Relaxed structures: GaAl2Sb3

Films of GaAl2Sb3 with (010) faces were cut to different thicknesses. Each has the bulk's composition, and bare surfaces. Indices refer to the conventional cell of the ordered crystal (Imm2). On the cubic axes of the simpler crystal in which Al and Ga aren't told apart, (010) is of the type {110}. The in-plane lattice was held at the bulk's, and all atoms relaxed.

The (010) surface of GaAl2Sb3 (Imm2), 6.5 Å film, relaxed in r2SCAN (VASP):
6
Lattice="4.3634 0.0001 0 -0.0002 6.1626 0 0 0 17.3444" pbc="T T F"
Sb 2.182 4.582 6.238
Al 0 5.927 6.927
Sb 0 1.786 8.672
Ga 2.182 3.387 8.672
Al 0 5.927 10.417
Sb 2.182 4.582 11.107

The (010) surface of GaAl2Sb3 (Imm2), 13.1 Å film, relaxed in r2SCAN (VASP):
12
Lattice="4.3634 0.0001 0 -0.0002 6.1626 0 0 0 23.8698" pbc="T T F"
Sb 2.182 4.519 6.21
Al 0 5.804 6.997
Ga 2.182 3.22 8.557
Sb 0 1.674 8.691
Sb 2.182 4.708 10.792
Al 0 0.102 10.879
Al 2.182 3.184 12.991
Sb 0 1.627 13.077
Sb 2.182 4.756 15.179
Ga 0 0.139 15.313
Al 2.182 2.723 16.873
Sb 0 1.438 17.66

The (010) surface of GaAl2Sb3 (Imm2), 13.1 Å film, relaxed in PBEsol (VASP):
12
Lattice="4.3539 0.0001 0 -0.0002 6.1393 0 0 0 23.8698" pbc="T T F"
Sb 2.177 4.493 6.215
Al 0 5.762 7.049
Ga 2.177 3.215 8.56
Sb 0 1.681 8.711
Sb 2.177 4.694 10.784
Al 0 0.108 10.888
Al 2.177 3.178 12.982
Sb 0 1.624 13.086
Sb 2.177 4.751 15.159
Ga 0 0.146 15.31
Al 2.177 2.692 16.821
Sb 0 1.423 17.655

The (010) surface of GaAl2Sb3 (Imm2), 19.6 Å film, relaxed in r2SCAN (VASP):
18
Lattice="4.3634 0.0001 0 -0.0002 6.1626 0 0 0 30.3952" pbc="T T F"
Sb 2.182 4.482 6.211
Al 0 5.772 6.985
Ga 2.182 3.189 8.563
Sb 0 1.643 8.673
Sb 2.182 4.673 10.802
Al 0 0.066 10.851
Sb 0 1.605 13.035
Al 2.182 3.151 13.008
Ga 0 0.062 15.198
Sb 2.182 4.697 15.198
Sb 0 1.605 17.36
Al 2.182 3.151 17.387
Al 0 0.066 19.544
Sb 2.182 4.673 19.594
Sb 0 1.643 21.722
Ga 2.182 3.189 21.832
Al 0 5.772 23.411
Sb 2.182 4.482 24.184
